Tetragonal Nb8Ni2SnSi from first principles

This crystal was derived from Nb4NiSi (P4/mcc) by replacing 50% of the Si by Sn in an ordered pattern.

How was it computed?
PBEsol: plane-wave DFT (Quantum ESPRESSO), gave the structure
SevenNet-0: machine-learned potential, relaxed for itself
LAK: meta-GGA DFT (VASP), at the PBEsol geometry
BLYP: plane-wave DFT (VASP), relaxed for itself

Computing times, on virtual CPUs of a shared server
Method | k-points | One run
PBEsol (Quantum ESPRESSO) | 6×6×7 | 2.4 min on 16 CPUs
BLYP (VASP) | 6×6×7 | not given
LAK (VASP) | 6×6×7 | not given
SevenNet-0 | n/a | under 1 s on 1 CPU
One run is the wall time to compute the 12-atom cell from scratch, at fixed geometry with those k-points, plus any analysis of its bands, orbitals and charges, which differs between methods.

The density of states is a broadened average over interpolated bands, and can be 20% or more from the value at the Fermi level itself. The properties listed below are for a state with no moment on Ni.

Where are the atoms?
data_Nb8Ni2SnSi
_symmetry_space_group_name_H-M 'P422'
_symmetry_Int_Tables_number 89
_cell_length_a 6.255
_cell_length_b 6.255
_cell_length_c 5.051
_cell_angle_alpha 90
_cell_angle_beta 90
_cell_angle_gamma 90
loop_
_atom_site_label
_atom_site_fract_x
_atom_site_fract_y
_atom_site_fract_z
Sn1 0.5 0.5 0.5
Si1 0.5 0.5 0
Ni1 0 0 0.5
Ni2 0 0 0
Nb1 0.3312 0.1419 0.2419

What is known of its stability?
At 0 K, SevenNet-0 finds no imaginary vibration in a supercell of 24 atoms. Its PBEsol energy of mixing from Nb4NiSi and Nb4NiSn in the P4/mcc structure is +24 meV/atom.

What does the calculation predict?
Method | Formation energy (eV/atom) | Volume per atom (Å³) | Bulk modulus (GPa) | Density of states within 0.4 eV of E_F (states/eV per atom)
PBEsol | −0.198 | 16.47 | n/a | 0.86
SevenNet-0 | −0.186 | 17.03 | 195 | n/a
LAK | n/a | n/a | n/a | 0.74
BLYP | −0.076 | 17.88 | n/a | 0.98

It has no band gap in PBEsol, and the states at the Fermi level are mainly Nb d.